InMnOSe (P4/nmm)

This crystal was built from TlMnOSe (P4/nmm) by replacing Tl by In.

r2SCAN: meta-GGA DFT (VASP), gave the structure
PBEsol: plane-wave DFT (VASP), relaxed for itself
PET-OMat-S: machine-learned potential, relaxed for itself

Computing times, on virtual CPUs of a shared Intel Xeon server
Method | k-points | One run
r2SCAN (VASP) | 10×10×4 | not given
PBEsol (VASP) | 10×10×4 | not given
r2SCAN+rVV10 (VASP) | 10×10×4 | not given
HSE06 (VASP) | 6×6×2 | not given
PET-OMat-S | n/a | under 1 s on 1 CPU
PBEsol+DMFT (w2dynamics) | 8×8×4 | 6.2 min on 8 CPUs
One run is the wall time to compute the 8-atom cell from scratch, at fixed geometry with those k-points, plus any analysis of its bands, orbitals and charges, which differs between methods. DMFT's k-points and times are for primitive cells, which can have fewer atoms, and one run covers its bands and all the iterations of its loop.

A machine-learned potential finds that this structure, once disturbed, distorts and gains at least 279 meV per atom. r2SCAN tends to overstate a metal's moments. The formation energy's elemental references include antiferromagnetic fcc Mn. The density of states is a broadened average over interpolated bands, and can be 20% or more from the value at the Fermi level itself. Bulk InMnOSe was computed with parallel spins. At its relaxed geometry under PBEsol, the lower of two antiparallel starts ends within 15 meV per magnetic atom, so the true order is left open.

The crystal is tetragonal (P4/nmm). Its primitive cell in JSON:
{"lattice_angstrom": [[4.0537, 0.0, 0.0], [0.0, 4.0537, 0.0], [0.0, 0.0, 10.268]], "species": ["O", "O", "Mn", "Mn", "Se", "Se", "In", "In"], "fractional": [[0.0, 0.0, 0.5], [0.5, 0.5, 0.5], [0.5, 0.0, 0.4588], [0.0, 0.5, 0.5412], [0.5, 0.0, 0.2161], [0.0, 0.5, 0.7839], [0.0, 0.0, 0.0], [0.5, 0.5, 0.0]]}

Formation energy (eV/atom): r2SCAN gives −0.901, PBEsol gives −0.607
Spin moment per atom (μB): r2SCAN gives 0.97, PBEsol gives 0.88
Volume per atom (Å³): r2SCAN gives 21.09, PBEsol gives 19.89, PET-OMat-S gives 22.54
Density of states at E_F (states/eV per atom): r2SCAN gives 0.57, PBEsol gives 0.54

It has no band gap in r2SCAN, and the states at the Fermi level are mainly Se p and Mn d. Dynamical mean-field theory (PBEsol+DMFT in w2dynamics; U = 6.8 eV and J = 0.76 eV on Mn d; a static U of 8 eV on O p and 3 eV on Se p) describes the paramagnet at 600 K. Such results depend on U and J, and some true Mott insulators stay metals. The paramagnet is a metal whose carriers scatter off the localised d electrons of Mn, so no mass enhancement is given. It has unscreened d moments of up to 4.6 μB.

At 0 K, PET-OMat-S finds it unstable, with imaginary vibration at the zone centre (down to 79i cm⁻¹).